SrAg3 (Pmmn)

This crystal was derived from SrCu3 (R-3m) by replacing Cu by Ag, then relaxing it anew from a structure of space group Pmmn.

We optimised the atoms and lattice with plane-wave r2SCAN in our DFT code, keeping the symmetry. For comparison we relaxed it with the hybrid HSE06 (our DFT code), PBEsol (our DFT code) and the machine-learned potential MACE-MPA-0.

Computing times, on virtual CPUs of a shared AMD EPYC server
Method | k-points | One run
r2SCAN (our DFT code) | 8×5×6 | 1.7 min on 1 CPU
r2SCAN (VASP) | 8×5×6 | not given
PBEsol (our DFT code) | 8×5×6 | 52 s on 1 CPU
r2SCAN+SOC (our DFT code) | 8×5×6 | 3.4 min on 2 CPUs
HSE06 (our DFT code) | 8×5×6 | 69 s on 8 CPUs
MACE-MPA-0 | n/a | under 1 s on 1 CPU
One run is the wall time to compute the 8-atom cell from scratch, at fixed geometry with those k-points, plus any analysis of its bands, orbitals and charges, which differs between methods.

HSE06 tends to make a metal's bands too wide and its moments too large, so a GGA is often nearer to measurement. The density of states is a broadened average over interpolated bands, and can be 20% or more from the value at the Fermi level itself.

The crystal is orthorhombic (Pmmn). Its primitive cell in JSON:
{"lattice_angstrom": [[4.7634, 0.0, 0.0], [0.0, 6.7626, 0.0], [0.0, 0.0, 6.0421]], "species": ["Ag", "Ag", "Ag", "Ag", "Ag", "Ag", "Sr", "Sr"], "fractional": [[0.5, 0.0, 0.2889], [0.0, 0.5, 0.7111], [0.5, 0.2887, 0.6283], [0.0, 0.2113, 0.3717], [0.5, 0.7113, 0.6283], [0.0, 0.7887, 0.3717], [0.5, 0.5, 0.1319], [0.0, 0.0, 0.8681]]}

At 0 K, PBEsol finds no imaginary vibration at the zone centre. In r2SCAN another structure, of space group Pnma, lies 26 meV/atom lower.

Property | r2SCAN | HSE06 | PBEsol | MACE-MPA-0
Formation energy (eV/atom) | −0.180 | −0.171 | −0.166 | −0.215
Volume per atom (Å³) | 24.33 | 25.14 | 23.34 | 25.15
Bulk modulus (GPa) | n/a | n/a | 41 | 31
Density of states at E_F (states/eV per atom) | 0.36 | 0.33 | 0.37 | n/a
Shear modulus (GPa) | n/a | n/a | 18 | 15
Debye temperature from elasticity (K) | n/a | n/a | 181 | 168
Highest phonon at Γ (cm⁻¹) | n/a | n/a | 171 | 143

It has no band gap in r2SCAN. It has none in HSE06 either.